Relaxed structures: GeAsSe

Biaxial strain was applied to a sheet of GeAsSe in its plane. Positive strain is tensile. Only the atoms relaxed in the strained cells.

A sheet of GeAsSe, +1% biaxial strain in its plane, relaxed in PBEsol (GPAW):
12
Lattice="0 -10.275 0 5.0846 0 0 0 0 16.347" pbc="T T F"
Se 0.38 -8.628 6.479
Se 2.162 -1.647 6.479
As 2.934 -6.005 6.786
As 4.692 -4.27 6.786
Ge 1.271 0 7.932
Ge 4.055 -7.706 8.173
Ge 3.572 -2.569 8.173
Ge 1.271 -5.138 8.415
As 2.934 -9.408 9.561
As 4.692 -0.867 9.561
Se 0.38 -6.785 9.868
Se 2.162 -3.49 9.868

A sheet of GeAsSe, +2% biaxial strain in its plane, relaxed in PBEsol (GPAW):
12
Lattice="0 -10.3768 0 5.1349 0 0 0 0 16.347" pbc="T T F"
Se 0.393 -8.714 6.487
Se 2.175 -1.663 6.487
As 2.976 -6.06 6.801
As 4.727 -4.317 6.801
Ge 1.284 0 7.931
Ge 4.107 -7.783 8.173
Ge 3.595 -2.594 8.173
Ge 1.284 -5.188 8.416
As 2.976 -9.506 9.546
As 4.727 -0.871 9.546
Se 0.393 -6.851 9.86
Se 2.175 -3.526 9.86

A sheet of GeAsSe, +3% biaxial strain in its plane, relaxed in PBEsol (GPAW):
12
Lattice="0 -10.4785 0 5.1852 0 0 0 0 16.347" pbc="T T F"
Se 0.405 -8.8 6.494
Se 2.187 -1.678 6.494
As 3.018 -6.114 6.816
As 4.76 -4.365 6.816
Ge 1.296 0 7.93
Ge 4.16 -7.859 8.173
Ge 3.618 -2.62 8.173
Ge 1.296 -5.239 8.417
As 3.018 -9.604 9.531
As 4.76 -0.874 9.531
Se 0.405 -6.917 9.853
Se 2.187 -3.561 9.853

A sheet of GeAsSe, +3% biaxial strain in its plane, relaxed in r2SCAN (GPAW):
12
Lattice="0 -10.556 0 5.2146 0 0 0 0 16.347" pbc="T T F"
Se 0.389 -8.891 6.505
Se 2.218 -1.665 6.505
As 3.046 -6.153 6.831
As 4.776 -4.403 6.831
Ge 1.304 0 7.932
Ge 4.187 -7.917 8.173
Ge 3.635 -2.639 8.173
Ge 1.304 -5.278 8.415
As 3.046 -9.681 9.516
As 4.776 -0.875 9.516
Se 0.389 -6.943 9.842
Se 2.218 -3.613 9.842
